Relaxed structures: NaCuSe

Biaxial strain was applied to NaCuSe in the (110) plane. Positive strain is tensile. The atoms and the rest of the lattice relaxed, so that the only stress is the imposed one.

NaCuSe (P4/nmm), relaxed in PBE (GPAW):
{"group": "P4/nmm", "origin": 2, "cell": {"a": 4.106, "c": 6.898}, "sites": [["Cu", "2b", 0.25, 0.75, 0.5], ["Na", "2c", 0.25, 0.25, 0.8367], ["Se", "2c", 0.25, 0.25, 0.2774]]}

NaCuSe (P4/nmm), +0.8% biaxial strain in the (110) plane, relaxed in PBE (GPAW):
{"group": "Cmme", "cell": {"a": 5.76, "b": 5.853, "c": 6.953}, "sites": [["Cu", "4b", 0.25, 0, 0.5], ["Na", "4g", 0, 0.25, 0.8365], ["Se", "4g", 0, 0.25, 0.2783]]}

NaCuSe (P4/nmm), +1.6% biaxial strain in the (110) plane, relaxed in PBE (GPAW):
{"group": "Cmme", "cell": {"a": 5.717, "b": 5.9, "c": 7.008}, "sites": [["Cu", "4b", 0.25, 0, 0.5], ["Na", "4g", 0, 0.25, 0.836], ["Se", "4g", 0, 0.25, 0.2795]]}

NaCuSe (P4/nmm), +2.4% biaxial strain in the (110) plane, relaxed in PBE (GPAW):
{"group": "Cmme", "cell": {"a": 5.677, "b": 5.946, "c": 7.063}, "sites": [["Cu", "4b", 0.25, 0, 0.5], ["Na", "4g", 0, 0.25, 0.8354], ["Se", "4g", 0, 0.25, 0.2808]]}

NaCuSe (P4/nmm), +2.4% biaxial strain in the (110) plane, other dimensions held, relaxed in PBE (GPAW):
{"group": "Cmme", "cell": {"a": 5.807, "b": 5.946, "c": 7.063}, "sites": [["Cu", "4b", 0.25, 0, 0.5], ["Na", "4g", 0, 0.25, 0.8329], ["Se", "4g", 0, 0.25, 0.2828]]}
